Relaxed structures: C

The amount of N in C was varied, by putting it in place of one C atom (site 1 of 2) in cells of 48, 28 and 16 atoms. In each cell the atoms and the lattice relaxed.

N substituting for C (site 1 of 2) in C (P63/mmc), 2.08% N, spin-polarized, relaxed in rev-vdW-DF2 (VASP):
{"group": "R32", "cell": {"a": 8.531, "c": 19.711}, "sites": [["C", "3a", 0, 0, 0], ["C", "6c", 0, 0, 0.1666], ["C", "6c", 0, 0, 0.3335], ["C", "9d", 0, 0.3333, 0], ["C", "9d", 0, 0.5, 0], ["C", "9d", 0, 0.8333, 0], ["C", "9e", 0, 0.1651, 0.5], ["C", "9e", 0, 0.4998, 0.5], ["C", "9e", 0, 0.6662, 0.5], ["C", "18f", 0, 0.8333, 0.6665], ["C", "18f", 0.0001, 0.5, 0.6667], ["C", "18f", 0.0006, 0.1676, 0.1666], ["C", "18f", 0.0015, 0.5012, 0.1667], ["N", "3b", 0, 0, 0.5]]}

N substituting for C (site 1 of 2) in C (P63/mmc), 3.57% N, spin-polarized, relaxed in rev-vdW-DF2 (VASP):
{"group": "P-6", "cell": {"a": 6.509, "c": 6.578}, "sites": [["C", "1b", 0, 0, 0.5], ["C", "1c", "1/3", "2/3", 0], ["C", "1f", "2/3", "1/3", 0.5], ["C", "3j", 0.0469, 0.2362, 0], ["C", "3j", 0.1426, 0.7156, 0], ["C", "3j", 0.4273, 0.1431, 0], ["C", "3j", 0.4776, 0.3836, 0], ["C", "3k", 0.0953, 0.4762, 0.5], ["C", "3k", 0.143, 0.7143, 0.5], ["C", "3k", 0.2382, 0.1905, 0.5], ["C", "3k", 0.4287, 0.1429, 0.5], ["N", "1a", 0, 0, 0]]}

N substituting for C (site 1 of 2) in C (P63/mmc), 6.25% N, relaxed in rev-vdW-DF2 (VASP):
{"group": "P-6m2", "cell": {"a": 4.912, "c": 6.563}, "sites": [["C", "1b", 0, 0, 0.5], ["C", "1d", "1/3", "2/3", 0.5], ["C", "1e", "2/3", "1/3", 0], ["C", "3j", 0.1665, 0.3329, 0], ["C", "3j", 0.5006, 0.0013, 0], ["C", "3k", 0, 0.5, 0.5], ["C", "3k", 0.3334, 0.1667, 0.5], ["N", "1a", 0, 0, 0]]}
